Tetragonal Ca2AuGaSe4 from first principles

This crystal was modelled from Mg2AuGaSe4 (I-42m) by replacing Mg by Ca.

The geometry is from r2SCAN (VASP, 500 eV cutoff) under symmetry constraints. Single-point runs followed with the hybrid HSE06 (VASP). Values from PBEsol (GPAW) and the machine-learned potential PET-MAD-S 1.6 follow a separate relaxation.

Computing times, on virtual CPUs of a shared Intel Xeon server
Method | k-points | One run
r2SCAN (VASP) | 9×9×9 | not given
r2SCAN (GPAW) | 9×9×9 | 10 min on 8 CPUs
PBEsol (GPAW) | 9×9×9 | 4.2 min on 8 CPUs
HSE06 (VASP) | 5×5×5 | not given
PET-MAD-S 1.6 | n/a | under 1 s on 1 CPU
One run is the wall time to compute the 8-atom cell from scratch, at fixed geometry with those k-points, plus any analysis of its bands, orbitals and charges, which differs between methods.

A machine-learned potential finds that this structure, once disturbed, distorts and gains at least 61 meV per atom.

The crystal is tetragonal (I-42m). Its primitive cell in extended XYZ format, in Å:
8
Lattice="-3.1056 3.1056 6.1395 3.1056 -3.1056 6.1395 3.1056 3.1056 -6.1395" pbc="T T T"
Ca 3.106 0 3.07
Ca 0 3.106 3.07
Ga 0 0 6.139
Se 1.44 -1.44 4.824
Se 1.665 1.665 1.315
Se -1.44 1.44 4.824
Se 1.44 1.44 7.455
Au 0 0 0

Ca has 4 Se at 2.82 Å; Ga has 4 Se at 2.42 Å; Au has 4 Se at 2.70 Å.

Property | r2SCAN | HSE06 | PBEsol | PET-MAD-S 1.6
Band gap (eV) | 0.99 | 1.59 | 0.68 | n/a
Formation energy (eV/atom) | −1.153 | n/a | −0.967 | −1.151
Volume per atom (Å³) | 29.61 | n/a | 29.02 | 29.53

In r2SCAN the gap is indirect; the valence edge is mainly Se p and Au d.

At 0 K, PET-MAD-S 1.6 finds it unstable, with imaginary vibration at the zone centre (down to 42i cm⁻¹).